Crystal record: BeMnSeS (Pmm2)

BeMnSeS was derived from BeCdSeTe (Pmm2; itself made from CdTe by substitution) by replacing Te by S, then replacing Cd by Mn.

GPAW relaxed the cell in PBEsol, with GPAW's PBE PAW data sets, plane waves to 550 eV, Gaussian smearing of 0.1 eV. A copy was also relaxed with the machine-learned potential SevenNet-l3i5 and LDA (VASP).

Computing times, on virtual CPUs of a shared server
Method | k-points | One run
PBEsol (GPAW) | 11×10×7 | 87 s on 4 CPUs
LDA (VASP) | 11×10×7 | not given
SevenNet-l3i5 | n/a | under 1 s on 1 CPU
One run is the wall time to compute the 4-atom cell from scratch, at fixed geometry with those k-points, plus any analysis of its bands, orbitals and charges, which differs between methods.

The formation energy's elemental references include antiferromagnetic fcc Mn and the S8 molecule. Bulk BeMnSeS was computed with parallel spins. At its relaxed geometry under PBEsol, the lower of two antiparallel starts ends about 295 meV per magnetic atom lower, so the moment, gap and stability given are not the ground state's.

The crystal is orthorhombic (Pmm2). Its primitive cell in POSCAR format:
BeMnSeS
1.0
3.6522 0 0
0 3.7524 0
0 0 5.525
Be Se Mn S
1 1 1 1
Direct
0.5 0.5 0.4873
0.5 0 0.7128
0 0 0.0176
0 0.5 0.2823

Mn has 2 S at 2.38 and 2 Se at 2.48 Å; Be has 2 S at 2.15 and 2 Se at 2.25 Å.

Formation energy (eV/atom): PBEsol gives −0.553, SevenNet-l3i5 gives −0.668, LDA gives −0.461
Spin moment per atom (μB): PBEsol gives 1.25, LDA gives 1.21
Volume per atom (Å³): PBEsol gives 18.93, SevenNet-l3i5 gives 20.01, LDA gives 18.08
Bulk modulus (GPa): SevenNet-l3i5 gives 77

It has no band gap in PBEsol. Local-orbital BLYP in the program SIESTA disagrees on the band gap, giving 0.37 eV.

At 0 K, SevenNet-l3i5 finds no imaginary vibration in a supercell of 32 atoms.